Computed properties of CsKRb2Ag4Te4 (I4mm)

This crystal was built from CsRbLi2Te2 (P4mm) by replacing 50% of the Cs by K in an ordered pattern, then replacing Li by Ag.

Our DFT code relaxed the cell in r2SCAN, with our DFT code's soft PAW datasets, plane waves to 500 eV, Gaussian smearing of 0.02 eV. That geometry also served for G0W0@PBEsol (VASP). A copy was also relaxed with PBEsol (our DFT code).

Computing times, on virtual CPUs of a shared AMD EPYC server
Method | k-points | One run
r2SCAN (our DFT code) | 4×4×4 | 1.9 min on 1 CPU
PBEsol (our DFT code) | 4×4×4 | 53 s on 1 CPU
r2SCAN+D4 (our DFT code) | 4×4×4 | 54 s on 1 CPU
ωB97X (VASP) | 2×2×2 | not given
HSE06 (VASP) | 2×2×2 | not given
G0W0@PBEsol (VASP) | 2×2×2 | not given
evGW@r2SCAN (VASP) | 2×2×2 | not given
One run is the wall time to compute the 12-atom cell from scratch, at fixed geometry with those k-points, plus any analysis of its bands, orbitals and charges, which differs between methods.

The G0W0@PBEsol gap is rough, as its basis and k-mesh aren't fully converged. Spin-orbit coupling is left out of the properties listed below, though the crystal holds Te.

The crystal is tetragonal (I4mm). Its primitive cell in POSCAR format:
CsKRb2Ag4Te4
1.0
-6.9513 0 0
0 -6.9513 0
3.4756 3.4756 8.2556
Ag Rb Te K Cs
4 2 4 1 1
Direct
0.1035 0.1035 0.66
0.5564 0.5564 0.66
0.5564 0.1035 0.66
0.1035 0.5564 0.66
0.1652 0.6652 0.3304
0.6652 0.1652 0.3304
0.2159 0.2159 0.4318
0.7462 0.7462 0.4924
0.4278 0.9278 0.8556
0.9278 0.4278 0.8556
0.9711 0.9711 0.9422
0.5142 0.5142 0.0283

Property | r2SCAN | G0W0@PBEsol | PBEsol
Band gap (eV) | 1.29 | 1.50 | 0.77
Formation energy (eV/atom) | −0.736 | n/a | −0.588
Volume per atom (Å³) | 33.24 | n/a | 31.56
Bulk modulus (GPa) | n/a | n/a | 22

In r2SCAN the gap is direct; the valence edge is mainly Te p. evGW@r2SCAN tends to overestimate gaps. The self-consistent evGW@r2SCAN in the program VASP gives a band gap of 1.99 eV. ωB97X typically makes a semiconductor's gap 4.2 eV too wide. The hybrid ωB97X in the program VASP disagrees on the band gap, giving 5.47 eV. HLE16 in the program VASP disagrees on the band gap, giving 2.19 eV.

At 0 K, r2SCAN finds no imaginary vibration at the zone centre.